Relaxed structures: URhGa5

In URhGa5, every Ga atom was replaced by Al, Si or Sn. Each began in the structure of URhGa5, and the atoms and the lattice relaxed within its symmetry.

URhSi5 (P4/mmm), unstable to distortion according to a learned potential, relaxed in LDA:
{"group": "P4/mmm", "cell": {"a": 3.978, "c": 6.767}, "sites": [["Rh", "1b", 0, 0, 0.5], ["Si", "1c", 0.5, 0.5, 0], ["Si", "4i", 0, 0.5, 0.2939], ["U", "1a", 0, 0, 0]]}

URhSi5 (P4/mmm), unstable to distortion according to a learned potential, relaxed in r2SCAN:
{"group": "P4/mmm", "cell": {"a": 4.007, "c": 6.865}, "sites": [["Rh", "1b", 0, 0, 0.5], ["Si", "1c", 0.5, 0.5, 0], ["Si", "4i", 0, 0.5, 0.2952], ["U", "1a", 0, 0, 0]]}

URhSi5 (P4/mmm), unstable to distortion according to a learned potential, relaxed in HSE06:
{"group": "P4/mmm", "cell": {"a": 3.992, "c": 6.852}, "sites": [["Rh", "1b", 0, 0, 0.5], ["Si", "1c", 0.5, 0.5, 0], ["Si", "4i", 0, 0.5, 0.2973], ["U", "1a", 0, 0, 0]]}

URhSn5 (P4/mmm), spin-polarized, relaxed in LDA:
{"group": "P4/mmm", "cell": {"a": 4.52, "c": 7.57}, "sites": [["Rh", "1b", 0, 0, 0.5], ["Sn", "1c", 0.5, 0.5, 0], ["Sn", "4i", 0, 0.5, 0.2987], ["U", "1a", 0, 0, 0]]}

URhSn5 (P4/mmm), spin-polarized, relaxed in HSE06:
{"group": "P4/mmm", "cell": {"a": 4.605, "c": 7.743}, "sites": [["Rh", "1b", 0, 0, 0.5], ["Sn", "1c", 0.5, 0.5, 0], ["Sn", "4i", 0, 0.5, 0.3042], ["U", "1a", 0, 0, 0]]}
